Relaxed structures: CdSnZn2Te4

In CdSnZn2Te4, every Zn atom was replaced by Be or Mg. Each began in the structure of CdSnZn2Te4, and the atoms and the lattice relaxed within its symmetry.

CdSnZn2Te4 (I-4), relaxed in PBEsol (VASP):
{"group": "I-4", "cell": {"a": 6.514, "c": 12.509}, "sites": [["Cd", "2c", 0, 0.5, 0.25], ["Sn", "2b", 0, 0, 0.5], ["Te", "8g", 0.2096, 0.234, 0.8677], ["Zn", "2a", 0, 0, 0], ["Zn", "2d", 0, 0.5, 0.75]]}

CdSnZn2Te4 (I-4), relaxed in LDA (GPAW):
{"group": "I-4", "cell": {"a": 6.419, "c": 12.301}, "sites": [["Cd", "2c", 0, 0.5, 0.25], ["Sn", "2b", 0, 0, 0.5], ["Te", "8g", 0.2088, 0.7671, 0.8672], ["Zn", "2a", 0, 0, 0], ["Zn", "2d", 0, 0.5, 0.75]]}

CdSnZn2Te4 (I-4), relaxed in AM05 (SIESTA):
{"group": "I-4", "cell": {"a": 6.57, "c": 12.722}, "sites": [["Cd", "2c", 0, 0.5, 0.25], ["Sn", "2b", 0, 0, 0.5], ["Te", "8g", 0.2117, 0.2341, 0.8677], ["Zn", "2a", 0, 0, 0], ["Zn", "2d", 0, 0.5, 0.75]]}

CdSnBe2Te4 (C2), relaxed in LDA (GPAW):
{"group": "C2", "cell": {"a": 8.402, "b": 10.242, "c": 6.423, "beta": 129.9}, "sites": [["Be", "2a", 0, 0.998, 0], ["Be", "2b", 0, 0.2519, 0.5], ["Cd", "2b", 0, 0.7534, 0.5], ["Sn", "2a", 0, 0.5468, 0], ["Te", "4c", 0.1816, 0.1134, 0.4148], ["Te", "4c", 0.247, 0.3616, 0.9531]]}

CdSnMg2Te4 (I-4), relaxed in LDA (GPAW):
{"group": "I-4", "cell": {"a": 6.522, "c": 13.097}, "sites": [["Cd", "2c", 0, 0.5, 0.25], ["Mg", "2a", 0, 0, 0], ["Mg", "2d", 0, 0.5, 0.75], ["Sn", "2b", 0, 0, 0.5], ["Te", "8g", 0.2302, 0.2321, 0.8672]]}

CdSnMg2Te4 (I-4), relaxed in AM05 (SIESTA):
{"group": "I-4", "cell": {"a": 6.684, "c": 13.358}, "sites": [["Cd", "2c", 0, 0.5, 0.25], ["Mg", "2a", 0, 0, 0], ["Mg", "2d", 0, 0.5, 0.75], ["Sn", "2b", 0, 0, 0.5], ["Te", "8g", 0.2307, 0.2334, 0.8678]]}
